Relaxed structures: HgTe

Films of HgTe with (110) faces were cut to different thicknesses. Each has the bulk's composition, and bare surfaces. The in-plane lattice was held at the bulk's, and all atoms relaxed.

The (110) surface of HgTe (F-43m), 7.0 Å film, relaxed in PBEsol:
6
Lattice="6.5103 0 0 0 4.6034 0 0 0 17.6517" pbc="T T F"
Te 4.882 0 6.341
Hg 3.532 2.302 7.053
Hg 6.188 0 8.826
Te 1.396 2.302 8.826
Hg 3.532 2.302 10.598
Te 4.882 0 11.311

The (110) surface of HgTe (F-43m), 9.3 Å film, relaxed in PBEsol:
8
Lattice="6.5103 0 0 0 4.6034 0 0 0 19.9775" pbc="T T F"
Te 4.782 0 6.289
Hg 3.545 2.302 7.22
Hg 6.465 0 8.482
Te 1.483 2.302 9.044
Te 4.738 0 10.933
Hg 3.21 2.302 11.495
Hg 0.289 0 12.758
Te 1.527 2.302 13.689

The (110) surface of HgTe (F-43m), 11.6 Å film, relaxed in PBEsol:
10
Lattice="6.5103 0 0 0 4.6034 0 0 0 22.3034" pbc="T T F"
Te 4.899 0 6.346
Hg 3.599 2.302 7.14
Hg 6.348 0 8.729
Te 1.485 2.302 8.904
Te 4.829 0 11.152
Hg 3.199 2.302 11.152
Te 1.485 2.302 13.399
Hg 6.348 0 13.574
Hg 3.599 2.302 15.163
Te 4.899 0 15.958

The (110) surface of HgTe (F-43m), 14.0 Å film, relaxed in PBEsol:
12
Lattice="6.5103 0 0 0 4.6034 0 0 0 24.6292" pbc="T T F"
Te 4.849 0 6.332
Hg 3.586 2.302 7.213
Hg 6.428 0 8.613
Te 1.506 2.302 9.018
Te 4.821 0 11.04
Hg 3.223 2.302 11.35
Hg 6.478 0 13.279
Te 1.566 2.302 13.589
Te 4.761 0 15.611
Hg 3.173 2.302 16.016
Hg 0.331 0 17.416
Te 1.594 2.302 18.297
